Crystal record: NiVPt (P4/mmm)

NiVPt was built from NiSi2 (Fm-3m) by replacing Si by Cu, then replacing Cu by Pt, then making a 2 + 2 superlattice of Pt and V (001) planes.

Quantum ESPRESSO relaxed the cell in PBEsol, with GBRV 1.5 ultrasoft PBEsol pseudopotentials, cutoffs of 45 Ry for the orbitals and 360 Ry for the density, and Gaussian smearing of 0.1 eV. A copy was also relaxed with the machine-learned potential MACE-MPA-0.

Computing times, on virtual CPUs of a shared server
Method | k-points | One run
PBEsol (Quantum ESPRESSO) | 8×8×3 | 3.7 min on 16 CPUs
MACE-MPA-0 | n/a | under 1 s on 1 CPU
One run is the wall time to compute the 12-atom cell from scratch, at fixed geometry with those k-points, plus any analysis of its bands, orbitals and charges, which differs between methods.

The density of states is a broadened average over interpolated bands, and can be 20% or more from the value at the Fermi level itself. The spins were started parallel, and another order may lie lower.

The crystal is tetragonal, P4/mmm (No. 123), with a = 3.979 Å, c = 11.003 Å. Its sites are V 4i (0, 1/2, 0.3756); Pt 4i (0, 1/2, 0.1355); Ni 2g (0, 0, 0.2716), 1c (1/2, 1/2, 0), 1d (1/2, 1/2, 1/2).

Property | PBEsol | MACE-MPA-0
Formation energy (eV/atom) | 0.240 | 0.189
Spin moment per atom (μB) | 0.22 | n/a
Volume per atom (Å³) | 14.52 | 15.18
Bulk modulus (GPa) | n/a | 148
Density of states within 0.4 eV of E_F (states/eV per atom) | 1.19 | n/a

It has no band gap in PBEsol, and the states at the Fermi level are mainly V d and Ni d.

At 0 K, MACE-MPA-0 finds it unstable, with imaginary vibration in a supercell of 48 atoms (down to 28i cm⁻¹). In PBEsol it is unstable against its elements.